Crystal record: Al4NP2As (Cm)

Al4NP2As was modelled from Ga4NP2As (Cm; itself made from GaP by substitution) by replacing Ga by Al.

The geometry is from r2SCAN (our DFT code, 500 eV cutoff) under symmetry constraints. Single-point runs followed with G0W0@r2SCAN (VASP). Values from PBEsol (our DFT code) follow a separate relaxation.

Computing times, on virtual CPUs of a shared AMD EPYC server
Method | k-points | One run
r2SCAN (our DFT code) | 7×7×4 | 74 s on 1 CPU
PBEsol (our DFT code) | 7×7×4 | 40 s on 1 CPU
r2SCAN (our DFT code, second run) | 7×7×4 | 40 s on 1 CPU
TPSSh (VASP) | 4×4×2 | not given
HSE06 (our DFT code) | 4×4×3 | 50 s on 1 CPU
G0W0@r2SCAN (VASP) | 4×4×2 | not given
evGW0@r2SCAN (VASP) | 3×3×2 | not given
One run is the wall time to compute the 8-atom cell from scratch, at fixed geometry with those k-points, plus any analysis of its bands, orbitals and charges, which differs between methods. Semilocal runs correct the energies, forces and stresses of HSE06 (our DFT code) for a coarse k-mesh, and a single run's time leaves them out.

The G0W0@r2SCAN gap is rough, as its basis and k-mesh aren't fully converged. The formation energy's elemental references include orthorhombic P.

The crystal is monoclinic (Cm). Its primitive cell in POSCAR format:
Al4NP2As
1.0
-5.3341 -3.5569 0.0131
-6.4113 -0.0055 0.0131
1.1411 0.3461 -6.3168
N P Al As
1 2 4 1
Direct
0.4384 0.4384 0.81
0.693 0.693 0.5812
0.1809 0.1809 0.0398
0.9869 0.9869 0.9515
0.7371 0.7371 0.2479
0.4965 0.4965 0.5497
0.2795 0.2795 0.7583
0.9376 0.9376 0.3116

At 0 K, r2SCAN finds no imaginary vibration at the zone centre.

Band gap (eV): r2SCAN gives 0.70, G0W0@r2SCAN gives 1.35, PBEsol gives 0.19
Formation energy (eV/atom): r2SCAN gives −0.743, PBEsol gives −0.595
Volume per atom (Å³): r2SCAN gives 17.98, PBEsol gives 17.90
Bulk modulus (GPa): PBEsol gives 96

In r2SCAN the gap is indirect; the valence edge is mainly As p and P p. The self-consistent evGW0@r2SCAN in the program VASP gives a band gap of 1.41 eV.